Relaxed structures: AlBN2

In AlBN2, every N atom was replaced by P or As. Each began in the structure of AlBN2, and the atoms and the lattice relaxed within its symmetry.

AlBN2 (P3m1), relaxed in PBEsol (Quantum ESPRESSO):
{"group": "P3m1", "cell": {"a": 2.851, "c": 4.669}, "sites": [["Al", "1c", "2/3", "1/3", 0.504], ["B", "1a", 0, 0, 0.986], ["N", "1a", 0, 0, 0.661], ["N", "1c", "2/3", "1/3", 0.099]]}

AlBN2 (P3m1), relaxed in RPBE (VASP):
{"group": "P3m1", "cell": {"a": 2.887, "c": 4.703}, "sites": [["Al", "1c", "2/3", "1/3", 0.5054], ["B", "1a", 0, 0, 0.9851], ["N", "1a", 0, 0, 0.6597], ["N", "1c", "2/3", "1/3", 0.0998]]}

AlBAs2 (P3m1), relaxed in PBEsol (Quantum ESPRESSO):
{"group": "P3m1", "cell": {"a": 3.661, "c": 6.241}, "sites": [["Al", "1c", "2/3", "1/3", 0.495], ["As", "1a", 0, 0, 0.6608], ["As", "1c", "2/3", "1/3", 0.0994], ["B", "1a", 0, 0, 0.9948]]}

AlBAs2 (P3m1), relaxed in RPBE (VASP):
{"group": "P3m1", "cell": {"a": 3.732, "c": 6.321}, "sites": [["Al", "1c", "2/3", "1/3", 0.497], ["As", "1a", 0, 0, 0.6591], ["As", "1c", "2/3", "1/3", 0.1001], ["B", "1a", 0, 0, 0.9938]]}

AlBAs2 (P3m1), relaxed in PBE (CP2K):
{"group": "P3m1", "cell": {"a": 3.71, "c": 6.285}, "sites": [["Al", "1c", "2/3", "1/3", 0.4969], ["As", "1a", 0, 0, 0.6589], ["As", "1c", "2/3", "1/3", 0.1002], ["B", "1a", 0, 0, 0.994]]}
